TiRuV2O6 (R3)

TiRuV2O6 was derived from TiVO3 (Cc; itself made from V2O3 by substitution) by replacing 50% of the Ti by Ru in an ordered pattern.

We optimised the atoms and lattice with plane-wave PBE in Quantum ESPRESSO, keeping the symmetry. We then ran LDA (VASP) on the result. For comparison we relaxed it with the machine-learned potential PET-OMat-S.

Computing times, on virtual CPUs of a shared server
Method | k-points | One run
PBE (Quantum ESPRESSO) | 8×8×8 | 4.1 min on 8 CPUs
LDA (VASP) | 8×8×8 | not given
PET-OMat-S | n/a | under 1 s on 1 CPU
One run is the wall time to compute the 10-atom cell from scratch, at fixed geometry with those k-points, plus any analysis of its bands, orbitals and charges, which differs between methods.

The density of states is a broadened average over interpolated bands, and can be 20% or more from the value at the Fermi level itself. PBE often misses the gap of magnetic compounds like this one. Bulk TiRuV2O6 was computed with parallel spins. At its relaxed geometry under PBE, one antiparallel start ends about 60 meV per magnetic atom higher, and no other order was tried.

data_TiRuV2O6
_symmetry_space_group_name_H-M 'R3'
_symmetry_Int_Tables_number 146
_cell_length_a 4.969
_cell_length_b 4.969
_cell_length_c 14.444
_cell_angle_alpha 90
_cell_angle_beta 90
_cell_angle_gamma 120
loop_
_atom_site_label
_atom_site_fract_x
_atom_site_fract_y
_atom_site_fract_z
O1 0.3375 0.3318 0.081
O2 0.0072 0.3177 0.2514
Ru1 0 0 0.8394
Ti1 0 0 0.3471
V1 0 0 0.6569
V2 0 0 0.1592

Formation energy (eV/atom): PBE gives −2.084
Spin moment per atom (μB): PBE gives 0.40, LDA gives 0.40
Volume per atom (Å³): PBE gives 10.30, PET-OMat-S gives 10.68
Density of states within 0.4 eV of E_F (states/eV per atom): PBE gives 0.50, LDA gives 0.62

It has no band gap in PBE, and the states at the Fermi level are mainly V d.

At 0 K, PET-OMat-S finds it unstable against strain.